Relaxed structures: AuSn

In AuSn, one Sn atom in 16 was replaced by Zn, Cd or Sb. All runs used one cell of 32 atoms, in which the atoms and the lattice relaxed.

Zn substituting for Sn in AuSn (P63/mmc), 1 in 16, relaxed in PBE (Quantum ESPRESSO):
{"group": "P-6m2", "cell": {"a": 8.751, "c": 11.31}, "sites": [["Au", "2i", "2/3", "1/3", 0.1254], ["Au", "2i", "2/3", "1/3", 0.3748], ["Au", "6n", 0.16, 0.3201, 0.1226], ["Au", "6n", 0.1683, 0.3367, 0.3739], ["Sn", "1b", 0, 0, 0.5], ["Sn", "2h", "1/3", "2/3", 0.2443], ["Sn", "3j", 0.5, 0, 0], ["Sn", "3k", 0.0001, 0.5, 0.5], ["Sn", "6n", 0.3325, 0.1662, 0.2499], ["Zn", "1a", 0, 0, 0]]}

Cd substituting for Sn in AuSn (P63/mmc), 1 in 16, relaxed in PBE (Quantum ESPRESSO):
{"group": "P-6m2", "cell": {"a": 8.784, "c": 11.317}, "sites": [["Au", "2i", "2/3", "1/3", 0.1251], ["Au", "2i", "2/3", "1/3", 0.3737], ["Au", "6n", 0.1668, 0.3336, 0.3751], ["Au", "6n", 0.1674, 0.3347, 0.1247], ["Cd", "1a", 0, 0, 0], ["Sn", "1b", 0, 0, 0.5], ["Sn", "2h", "1/3", "2/3", 0.2522], ["Sn", "3j", 0.5003, 0.0005, 0], ["Sn", "3k", 0.501, 0.002, 0.5], ["Sn", "6n", 0.3316, 0.1658, 0.2484]]}

Sb substituting for Sn in AuSn (P63/mmc), 1 in 16, relaxed in PBE (Quantum ESPRESSO):
{"group": "P-6m2", "cell": {"a": 8.84, "c": 11.282}, "sites": [["Au", "2i", "2/3", "1/3", 0.1247], ["Au", "2i", "2/3", "1/3", 0.3749], ["Au", "6n", 0.1666, 0.3332, 0.3751], ["Au", "6n", 0.1673, 0.3347, 0.1253], ["Sb", "1a", 0, 0, 0], ["Sn", "1b", 0, 0, 0.5], ["Sn", "2h", "1/3", "2/3", 0.2492], ["Sn", "3j", 0.0004, 0.5002, 0], ["Sn", "3k", 0.5003, 0.0006, 0.5], ["Sn", "6n", 0.3339, 0.167, 0.2505]]}
